Relaxed structures: Sr3Sn5

In Sr3Sn5, one Sn atom in 20 (11-fold site) was replaced by Ga or In. All runs used one cell of 32 atoms, in which the atoms and the lattice relaxed.

Ga substituting for Sn (11-fold site) in Sr3Sn5 (Cmcm), 1 in 20, relaxed in r2SCAN:
{"group": "Imm2", "cell": {"a": 10.747, "b": 21.728, "c": 8.662}, "sites": [["Ga", "2b", 0, 0.5, 0.553], ["Sn", "2a", 0, 0, 0.5474], ["Sn", "4c", 0.196, 0.5, 0.7872], ["Sn", "4c", 0.197, 0, 0.7917], ["Sn", "4d", 0, 0.0983, 0.8135], ["Sn", "4d", 0, 0.152, 0.1869], ["Sn", "4d", 0, 0.2503, 0.4541], ["Sn", "4d", 0, 0.3468, 0.1895], ["Sn", "4d", 0, 0.4049, 0.8042], ["Sn", "8e", 0.1989, 0.2494, 0.209], ["Sr", "2a", 0, 0, 0.1507], ["Sr", "2b", 0, 0.5, 0.1568], ["Sr", "4d", 0, 0.251, 0.8513], ["Sr", "8e", 0.2004, 0.3771, 0.4996], ["Sr", "8e", 0.2026, 0.1242, 0.5002]]}

Ga substituting for Sn (11-fold site) in Sr3Sn5 (Cmcm), 1 in 20, relaxed in PBEsol:
{"group": "Imm2", "cell": {"a": 10.588, "b": 21.476, "c": 8.485}, "sites": [["Ga", "2b", 0, 0.5, 0.5451], ["Sn", "2a", 0, 0, 0.5401], ["Sn", "4c", 0.1997, 0.5, 0.7855], ["Sn", "4c", 0.2009, 0, 0.7914], ["Sn", "4d", 0, 0.0986, 0.8116], ["Sn", "4d", 0, 0.1516, 0.1893], ["Sn", "4d", 0, 0.2498, 0.4616], ["Sn", "4d", 0, 0.3475, 0.19], ["Sn", "4d", 0, 0.4041, 0.804], ["Sn", "8e", 0.2026, 0.2496, 0.21], ["Sr", "2a", 0, 0, 0.1449], ["Sr", "2b", 0, 0.5, 0.1509], ["Sr", "4d", 0, 0.2508, 0.857], ["Sr", "8e", 0.2011, 0.3766, 0.4996], ["Sr", "8e", 0.2039, 0.1241, 0.5]]}

In substituting for Sn (11-fold site) in Sr3Sn5 (Cmcm), 1 in 20, relaxed in r2SCAN:
{"group": "Imm2", "cell": {"a": 10.752, "b": 21.768, "c": 8.702}, "sites": [["In", "2b", 0, 0.5, 0.5366], ["Sn", "2a", 0, 0, 0.5486], ["Sn", "4c", 0.1975, 0.5, 0.7917], ["Sn", "4c", 0.1987, 0, 0.7923], ["Sn", "4d", 0, 0.0976, 0.8127], ["Sn", "4d", 0, 0.1523, 0.1899], ["Sn", "4d", 0, 0.2501, 0.4546], ["Sn", "4d", 0, 0.3472, 0.1909], ["Sn", "4d", 0, 0.4039, 0.8033], ["Sn", "8e", 0.1988, 0.2499, 0.2105], ["Sr", "2a", 0, 0, 0.1509], ["Sr", "2b", 0, 0.5, 0.1442], ["Sr", "4d", 0, 0.2506, 0.8526], ["Sr", "8e", 0.2029, 0.1244, 0.5012], ["Sr", "8e", 0.2041, 0.3748, 0.4993]]}

In substituting for Sn (11-fold site) in Sr3Sn5 (Cmcm), 1 in 20, relaxed in PBEsol:
{"group": "Imm2", "cell": {"a": 10.588, "b": 21.511, "c": 8.527}, "sites": [["In", "2b", 0, 0.5, 0.4705], ["Sn", "2a", 0, 0, 0.4597], ["Sn", "4c", 0.2012, 0.5, 0.2101], ["Sn", "4c", 0.203, 0, 0.2091], ["Sn", "4d", 0, 0.0979, 0.1894], ["Sn", "4d", 0, 0.1518, 0.808], ["Sn", "4d", 0, 0.2499, 0.5373], ["Sn", "4d", 0, 0.3481, 0.8081], ["Sn", "4d", 0, 0.403, 0.1973], ["Sn", "8e", 0.2023, 0.2501, 0.7882], ["Sr", "2a", 0, 0, 0.8555], ["Sr", "2b", 0, 0.5, 0.8621], ["Sr", "4d", 0, 0.2504, 0.1414], ["Sr", "8e", 0.2041, 0.1245, 0.499], ["Sr", "8e", 0.205, 0.3746, 0.5004]]}
